Crystal record: SrHfPb2O6 (P4mm)

SrHfPb2O6 was derived from BaTiPb2O6 (P4mm; itself made from BaTiO3 by substitution) by replacing Ti by Hf, then replacing Ba by Sr.

Method
VASP relaxed the cell in HSE06, with PBE PAW potentials (O, Sr_sv, Hf_pv, Pb_d), a 520 eV cutoff, Gaussian smearing of 0.02 eV, 25% exact exchange screened at 0.2 1/Å, and energies, forces and stresses corrected to twice the k-points along each axis by r2SCAN's change. A copy was also relaxed with r2SCAN (VASP).

Computing times, on virtual CPUs of a shared Intel Xeon server
Method | k-points | One run
HSE06 (VASP) | 4×4×2 | 13 min on 16 CPUs
r2SCAN (VASP) | 6×6×3 | 4.2 min on 1 CPU
mBJ (VASP) | 6×6×3 | 4.6 min on 1 CPU
TASK (VASP) | 6×6×3 | 2.6 min on 1 CPU
r2SCANh (VASP) | 3×3×2 | 3.2 min on 6 CPUs
One run is the wall time to compute the 10-atom cell from scratch, at fixed geometry with those k-points, plus any analysis of its bands, orbitals and charges, which differs between methods. Semilocal runs correct the energies, forces and stresses of HSE06 (VASP) for a coarse k-mesh, and a single run's time leaves them out.

A machine-learned potential finds that this structure, once disturbed, distorts and gains at least 53 meV per atom. Spin-orbit coupling is left out of the properties listed below, though the crystal holds Pb. The HSE06 k-mesh is coarse, which can put its gap about 0.05 eV off.

Structure
The crystal is tetragonal (P4mm). Its primitive cell in JSON:
{"lattice_angstrom": [[4.1459, 0.0, 0.0], [0.0, 4.1459, 0.0], [0.0, 0.0, 8.5157]], "species": ["O", "O", "O", "O", "O", "O", "Hf", "Sr", "Pb", "Pb"], "fractional": [[0.0, 0.0, 0.2372], [0.5, 0.0, 0.9871], [0.0, 0.5, 0.9871], [0.0, 0.0, 0.7565], [0.5, 0.0, 0.4665], [0.0, 0.5, 0.4665], [0.0, 0.0, 0.0075], [0.5, 0.5, 0.2834], [0.0, 0.0, 0.5089], [0.5, 0.5, 0.7991]]}

Properties
Method | Band gap (eV) | Formation energy (eV/atom) | Volume per atom (Å³) | Harmonic-mean electron mass (m_e)
HSE06 | 1.82 | −2.157 | 14.64 | n/a
r2SCAN | 1.10 | −2.357 | 14.75 | 0.248

In HSE06 the gap is indirect; the valence edge is mainly O p; the conduction edge is mainly Pb s and O p.

Stability
At 0 K, the machine-learned potential SevenNet-l3i5 finds it unstable, with imaginary vibration at the zone centre (down to 73i cm⁻¹).